Relaxed structures: ZnMoO4

A uniaxial stress strained ZnMoO4 along [001]. Positive strain is tensile. The atoms and the rest of the lattice relaxed, so that the only stress is the imposed one.

ZnMoO4 (P2/c), relaxed in LC-ωPBE (our DFT code):
{"group": "P2/c", "cell": {"a": 4.683, "b": 5.765, "c": 4.828, "beta": 90.78}, "sites": [["Mo", "2f", 0.5, 0.31, 0.25], ["O", "4g", 0.2493, 0.1281, 0.0934], ["O", "4g", 0.2851, 0.3959, 0.556], ["Zn", "2e", 0, 0.2031, 0.75]]}

ZnMoO4 (P2/c), relaxed in LDA (SIESTA):
{"group": "P2/c", "cell": {"a": 4.619, "b": 5.64, "c": 4.841, "beta": 90.06}, "sites": [["Mo", "2f", 0.5, 0.3135, 0.25], ["O", "4g", 0.2412, 0.1191, 0.0951], ["O", "4g", 0.2806, 0.3969, 0.5645], ["Zn", "2e", 0, 0.182, 0.75]]}

ZnMoO4 (P2/c), -1.5% uniaxial strain along [001], relaxed in HSE06 (our DFT code):
{"group": "P2/c", "cell": {"a": 4.727, "b": 5.838, "c": 4.782, "beta": 90.81}, "sites": [["Mo", "2f", 0.5, 0.3105, 0.25], ["O", "4g", 0.2489, 0.1292, 0.0907], ["O", "4g", 0.2854, 0.3975, 0.5566], ["Zn", "2e", 0, 0.2011, 0.75]]}

ZnMoO4 (P2/c), -1.5% uniaxial strain along [001], relaxed in PBEsol (our DFT code):
{"group": "P2/c", "cell": {"a": 4.689, "b": 5.759, "c": 4.79, "beta": 90.2}, "sites": [["Mo", "2f", 0.5, 0.3111, 0.25], ["O", "4g", 0.2438, 0.1236, 0.0929], ["O", "4g", 0.2828, 0.3967, 0.5629], ["Zn", "2e", 0, 0.188, 0.75]]}

ZnMoO4 (P2/c), -1.5% uniaxial strain along [001], relaxed in r2SCAN (our DFT code):
{"group": "P2/c", "cell": {"a": 4.702, "b": 5.779, "c": 4.796, "beta": 90.16}, "sites": [["Mo", "2f", 0.5, 0.3089, 0.25], ["O", "4g", 0.2451, 0.1236, 0.092], ["O", "4g", 0.2826, 0.396, 0.5605], ["Zn", "2e", 0, 0.19, 0.75]]}

ZnMoO4 (P2/c), -1.5% uniaxial strain along [001], relaxed in r2SCAN+D3(BJ)-ATM (our DFT code):
{"group": "P2/c", "cell": {"a": 4.691, "b": 5.759, "c": 4.79, "beta": 90.08}, "sites": [["Mo", "2f", 0.5, 0.3087, 0.25], ["O", "4g", 0.245, 0.1226, 0.0922], ["O", "4g", 0.282, 0.3962, 0.561], ["Zn", "2e", 0, 0.1891, 0.75]]}

ZnMoO4 (P2/c), -1.5% uniaxial strain along [001], relaxed in LC-ωPBE (our DFT code):
{"group": "P2/c", "cell": {"a": 4.714, "b": 5.84, "c": 4.757, "beta": 91.33}, "sites": [["Mo", "2f", 0.5, 0.3096, 0.25], ["O", "4g", 0.251, 0.1307, 0.0877], ["O", "4g", 0.285, 0.3982, 0.5545], ["Zn", "2e", 0, 0.2119, 0.75]]}

ZnMoO4 (P2/c), +1.5% uniaxial strain along [001], relaxed in HSE06 (our DFT code):
{"group": "P2/c", "cell": {"a": 4.676, "b": 5.741, "c": 4.927, "beta": 90.39}, "sites": [["Mo", "2f", 0.5, 0.3125, 0.25], ["O", "4g", 0.247, 0.1271, 0.0977], ["O", "4g", 0.2853, 0.3941, 0.5566], ["Zn", "2e", 0, 0.1924, 0.75]]}

ZnMoO4 (P2/c), +1.5% uniaxial strain along [001], relaxed in PBEsol (our DFT code):
{"group": "P2/c", "cell": {"a": 4.641, "b": 5.689, "c": 4.936, "beta": 90.13}, "sites": [["Mo", "2f", 0.5, 0.3141, 0.25], ["O", "4g", 0.2425, 0.1233, 0.0975], ["O", "4g", 0.2828, 0.3934, 0.5615], ["Zn", "2e", 0, 0.183, 0.75]]}

ZnMoO4 (P2/c), +1.5% uniaxial strain along [001], relaxed in r2SCAN (our DFT code):
{"group": "P2/c", "cell": {"a": 4.653, "b": 5.708, "c": 4.943, "beta": 90.08}, "sites": [["Mo", "2f", 0.5, 0.3116, 0.25], ["O", "4g", 0.2438, 0.1231, 0.0966], ["O", "4g", 0.2825, 0.3931, 0.5591], ["Zn", "2e", 0, 0.1852, 0.75]]}

ZnMoO4 (P2/c), +1.5% uniaxial strain along [001], relaxed in r2SCAN+D3(BJ)-ATM (our DFT code):
{"group": "P2/c", "cell": {"a": 4.643, "b": 5.691, "c": 4.936, "beta": 90.04}, "sites": [["Mo", "2f", 0.5, 0.3116, 0.25], ["O", "4g", 0.2436, 0.1223, 0.0966], ["O", "4g", 0.2819, 0.3932, 0.5594], ["Zn", "2e", 0, 0.1844, 0.75]]}

ZnMoO4 (P2/c), +1.5% uniaxial strain along [001], relaxed in LC-ωPBE (our DFT code):
{"group": "P2/c", "cell": {"a": 4.657, "b": 5.717, "c": 4.902, "beta": 90.49}, "sites": [["Mo", "2f", 0.5, 0.3109, 0.25], ["O", "4g", 0.2483, 0.127, 0.0974], ["O", "4g", 0.285, 0.3942, 0.5562], ["Zn", "2e", 0, 0.1984, 0.75]]}

ZnMoO4 (P2/c), +3% uniaxial strain along [001], relaxed in HSE06 (our DFT code):
{"group": "P2/c", "cell": {"a": 4.655, "b": 5.702, "c": 5.0, "beta": 90.19}, "sites": [["Mo", "2f", 0.5, 0.3137, 0.25], ["O", "4g", 0.2464, 0.1266, 0.1011], ["O", "4g", 0.2853, 0.3926, 0.5564], ["Zn", "2e", 0, 0.1896, 0.75]]}

ZnMoO4 (P2/c), +3% uniaxial strain along [001], relaxed in PBEsol (our DFT code):
{"group": "P2/c", "cell": {"a": 4.619, "b": 5.657, "c": 5.008, "beta": 90.07}, "sites": [["Mo", "2f", 0.5, 0.3158, 0.25], ["O", "4g", 0.2419, 0.1233, 0.1001], ["O", "4g", 0.2828, 0.3917, 0.5609], ["Zn", "2e", 0, 0.181, 0.75]]}

ZnMoO4 (P2/c), +3% uniaxial strain along [001], relaxed in r2SCAN (our DFT code):
{"group": "P2/c", "cell": {"a": 4.632, "b": 5.676, "c": 5.016, "beta": 90.0}, "sites": [["Mo", "2f", 0.5, 0.3131, 0.25], ["O", "4g", 0.2433, 0.123, 0.0993], ["O", "4g", 0.2824, 0.3915, 0.5586], ["Zn", "2e", 0, 0.1833, 0.75]]}

ZnMoO4 (P2/c), +3% uniaxial strain along [001], relaxed in r2SCAN+D3(BJ)-ATM (our DFT code):
{"group": "P2/c", "cell": {"a": 4.621, "b": 5.66, "c": 5.009, "beta": 90.0}, "sites": [["Mo", "2f", 0.5, 0.3131, 0.25], ["O", "4g", 0.2431, 0.1224, 0.099], ["O", "4g", 0.2819, 0.3917, 0.5587], ["Zn", "2e", 0, 0.1827, 0.75]]}

ZnMoO4 (P2/c), +3% uniaxial strain along [001], relaxed in LC-ωPBE (our DFT code):
{"group": "P2/c", "cell": {"a": 4.635, "b": 5.676, "c": 4.974, "beta": 90.22}, "sites": [["Mo", "2f", 0.5, 0.312, 0.25], ["O", "4g", 0.2477, 0.1262, 0.1013], ["O", "4g", 0.285, 0.3926, 0.5563], ["Zn", "2e", 0, 0.1952, 0.75]]}

ZnMoO4 (P2/c), +3% uniaxial strain along [001], relaxed in LDA (SIESTA):
{"group": "P2/c", "cell": {"a": 4.569, "b": 5.589, "c": 4.986, "beta": 90.25}, "sites": [["Mo", "2f", 0.5, 0.3174, 0.25], ["O", "4g", 0.24, 0.1201, 0.0982], ["O", "4g", 0.2806, 0.3935, 0.5624], ["Zn", "2e", 0, 0.1786, 0.75]]}

ZnMoO4 (P2/c), +3% uniaxial strain along [001], other dimensions held, relaxed in HSE06 (our DFT code):
{"group": "P2/c", "cell": {"a": 4.7, "b": 5.781, "c": 5.0, "beta": 90.52}, "sites": [["Mo", "2f", 0.5, 0.3139, 0.25], ["O", "4g", 0.2479, 0.1304, 0.0989], ["O", "4g", 0.2868, 0.3929, 0.555], ["Zn", "2e", 0, 0.1965, 0.75]]}

ZnMoO4 (P2/c), +3% uniaxial strain along [001], other dimensions held, relaxed in PBEsol (our DFT code):
{"group": "P2/c", "cell": {"a": 4.664, "b": 5.723, "c": 5.009, "beta": 90.18}, "sites": [["Mo", "2f", 0.5, 0.3156, 0.25], ["O", "4g", 0.2428, 0.1259, 0.0999], ["O", "4g", 0.2849, 0.3916, 0.5605], ["Zn", "2e", 0, 0.1837, 0.75]]}

ZnMoO4 (P2/c), +3% uniaxial strain along [001], other dimensions held, relaxed in r2SCAN (our DFT code):
{"group": "P2/c", "cell": {"a": 4.677, "b": 5.741, "c": 5.016, "beta": 90.13}, "sites": [["Mo", "2f", 0.5, 0.3129, 0.25], ["O", "4g", 0.2443, 0.1256, 0.0988], ["O", "4g", 0.2842, 0.3914, 0.5579], ["Zn", "2e", 0, 0.1865, 0.75]]}

ZnMoO4 (P2/c), +3% uniaxial strain along [001], other dimensions held, relaxed in r2SCAN+D3(BJ)-ATM (our DFT code):
{"group": "P2/c", "cell": {"a": 4.666, "b": 5.722, "c": 5.009, "beta": 90.07}, "sites": [["Mo", "2f", 0.5, 0.3128, 0.25], ["O", "4g", 0.2441, 0.1247, 0.0988], ["O", "4g", 0.2837, 0.3916, 0.5582], ["Zn", "2e", 0, 0.1854, 0.75]]}

ZnMoO4 (P2/c), +3% uniaxial strain along [001], other dimensions held, relaxed in LC-ωPBE (our DFT code):
{"group": "P2/c", "cell": {"a": 4.681, "b": 5.76, "c": 4.974, "beta": 90.71}, "sites": [["Mo", "2f", 0.5, 0.3124, 0.25], ["O", "4g", 0.2496, 0.1307, 0.0979], ["O", "4g", 0.2862, 0.3932, 0.5544], ["Zn", "2e", 0, 0.2049, 0.75]]}
